TaCuAl4 (P4/mmm)

This crystal was modelled from MoCuAl4 (P4/mmm; itself made from Al2Cu by substitution) by replacing Mo by Ta.

Method
Our DFT code relaxed the cell in r2SCAN, with our DFT code's soft PAW datasets, plane waves to 500 eV, Gaussian smearing of 0.1 eV. A copy was also relaxed with PBEsol (our DFT code).

Computing times, on virtual CPUs of a shared AMD EPYC server
Method | k-points | One run
r2SCAN (our DFT code) | 10×10×6 | 68 s on 1 CPU
PBEsol (our DFT code) | 10×10×6 | 26 s on 1 CPU
MGGAC (VASP) | 10×10×6 | not given
r2SCAN+SOC (our DFT code) | 10×10×6 | 72 s on 1 CPU
HSE06 (our DFT code) | 8×8×5 | 69 s on 2 CPUs
One run is the wall time to compute the 6-atom cell from scratch, at fixed geometry with those k-points, plus any analysis of its bands, orbitals and charges, which differs between methods.

The plasma energy is the unscreened one, from the bands' slopes on the Fermi surface, which was sampled on a fine grid of its own, and not on the k-mesh. It is not the plasmon's energy, which is shifted by transitions between bands. Among metals that have been measured, Drude fits to optical data mostly come within 10% of such values for simple and noble metals. They are up to about 40% lower for transition metals and their compounds, and lower still for strongly correlated ones. The mean over directions is a root mean square. Spin-orbit coupling can matter with Ta: in tests on metals with 5d elements, it lowered the plasma energy by 5% typically and 17% at most. The resistivity is only the part that phonons cause in a perfect, ordered crystal, by the Boltzmann equation with harmonic phonons and no thermal expansion. In tests, half of 74 compounds measured 1.1 to 2 times r2SCAN's value, or 1.2 to 2.1 times PBEsol's, in part from their defects. A quarter measured more, carbides often several times as much, and a few about a third less than was computed. Spin-orbit coupling is left out, and can matter with Ta: in tests with Ta, W, Re, Ir and Pt, leaving it out put the resistivity 4 to 36% low. The mean over directions is the inverse of the mean conductivity, and is near a polycrystal's value.

Structure
The crystal is tetragonal (P4/mmm). Its primitive cell in extended XYZ format, in Å:
6
Lattice="3.9692 0 0 0 3.9692 0 0 0 6.7784" pbc="T T T"
Al 0 1.985 1.486
Al 1.985 0 1.486
Al 1.985 0 5.292
Al 0 1.985 5.292
Cu 1.985 1.985 0
Ta 0 0 3.389

Properties
Property | r2SCAN | PBEsol
Formation energy (eV/atom) | 0.079 | 0.117
Volume per atom (Å³) | 17.80 | 17.64
Resistivity from phonons at 300 K (mean over directions), in μΩ cm | 22.4 | 23.7
Drude plasma energy (mean over directions), in eV | 4.93 | 4.90

It has no band gap in r2SCAN. It has none in HSE06 either. The force field EAM has no result, as it relaxes the crystal to another structure.

Stability
At 0 K, r2SCAN finds no imaginary vibration in a supercell of 108 atoms. In r2SCAN it is unstable against its elements.